LaMoN3 (Cmcm)

LaMoN3 was modelled from YMoN3 (Cmcm) by replacing Y by La.

Method
The geometry is from HSE06 (our DFT code, 420 eV cutoff) under symmetry constraints. Values from r2SCAN (our DFT code) and r2SCAN+SOC (our DFT code) follow a separate relaxation.

Computing times, on virtual CPUs of a shared AMD EPYC server
Method | k-points | One run
HSE06 (our DFT code) | 7×4×7 | 72 s on 4 CPUs
r2SCAN (our DFT code) | 7×4×7 | 80 s on 1 CPU
mBEEF (VASP) | 7×4×7 | not given
r2SCAN+SOC (our DFT code) | 7×4×7 | 94 s on 1 CPU
DD-r2SCANH (VASP) | 4×2×4 | not given
One run is the wall time to compute the 10-atom cell from scratch, at fixed geometry with those k-points, plus any analysis of its bands, orbitals and charges, which differs between methods. One run of DD-r2SCANH (VASP) leaves out the run for its permittivity.

Structure
The crystal is orthorhombic (Cmcm). Its primitive cell in extended XYZ format, in Å:
10
Lattice="3.5191 0 0 0 0 6.2822 1.7596 -6.8134 0" pbc="T T T"
N 3.519 -0.188 4.712
N 1.76 -6.625 1.571
N 1.76 -2.185 3.34
N 3.519 -4.629 2.942
N 3.519 -4.629 0.199
N 1.76 -2.185 6.083
La 1.76 -4.39 4.712
La 3.519 -2.424 1.571
Mo 1.76 -1.043 4.712
Mo 3.519 -5.771 1.571

La has 7 N at 2.51 to 2.61 Å; Mo has 4 N at 1.78 to 1.96 Å.

Properties
Band gap (eV): HSE06 gives 1.85, r2SCAN gives 1.27, r2SCAN+SOC gives 1.27
Formation energy (eV/atom): HSE06 gives −0.861, r2SCAN gives −1.050, r2SCAN+SOC gives −1.050
Volume per atom (Å³): HSE06 gives 15.06, r2SCAN gives 15.23, r2SCAN+SOC gives 15.23
Harmonic-mean electron mass (m_e): r2SCAN gives 1.164, r2SCAN+SOC gives 1.180
Highest TO phonon at Γ (cm⁻¹): HSE06 gives 969, r2SCAN gives 933

In HSE06 the gap is indirect. Local-orbital PBEsol in the program SIESTA disagrees on the harmonic-mean electron mass, giving 1.499 m_e.

Stability
At 0 K, HSE06 finds no imaginary vibration at the zone centre, though the machine-learned potential SevenNet-l3i5 finds it unstable, with imaginary vibration at the zone centre (down to 161i cm⁻¹).